CoNiIn2 (P3m1)

CoNiIn2 was built from AgCuIn2 (P3m1; itself made from Ag by substitution) by replacing Cu by Ni, then replacing Ag by Co.

Structure relaxed by PBEsol in the program VASP. Relaxed separately: rSCAN (VASP).

Computing times, on virtual CPUs of a shared Intel Xeon server
Method | k-points | One run
PBEsol (VASP) | 14×14×4 | 2.9 min on 1 CPU
rSCAN (VASP) | 14×14×4 | 2.9 min on 12 CPUs
One run is the wall time to compute the 4-atom cell from scratch, at fixed geometry with those k-points, plus any analysis of its bands, orbitals and charges, which differs between methods.

A machine-learned potential finds that this structure, once disturbed, distorts and gains at least 264 meV per atom. In a related crystal, the mean Fermi velocity still moved on a denser k-mesh. The Fermi velocity is from interpolated bands, which at times puts it 10 to 20% too low. The density of states is a broadened average over interpolated bands, and can be 20% or more from the value at the Fermi level itself. Bulk CoNiIn2 was computed with parallel spins. At its relaxed geometry under PBEsol, one antiparallel start ends within 15 meV per magnetic atom, so the true order is left open.

The crystal is trigonal, P3m1 (No. 156), with a = 3.037 Å, c = 8.388 Å. Its sites are Ni 1a (0, 0, 0.973); Co 1c (2/3, 1/3, 0.779); In 1a (0, 0, 0.539), 1b (1/3, 2/3, 0.209).

Property | PBEsol | rSCAN
Formation energy (eV/atom) | 0.367 | n/a
Spin moment per atom (μB) | 0.48 | 0.56
Volume per atom (Å³) | 16.75 | 17.74
Density of states at E_F (states/eV per atom) | 1.14 | 0.49
Mean Fermi velocity (10⁵ m/s) | 2.0 | 4.3

It has no band gap in PBEsol, and the states at the Fermi level are mainly Co d and Ni d. The machine-learned potential PET-OMat-S has no result, as it relaxes the crystal to another structure.

In PBEsol it is unstable against its elements.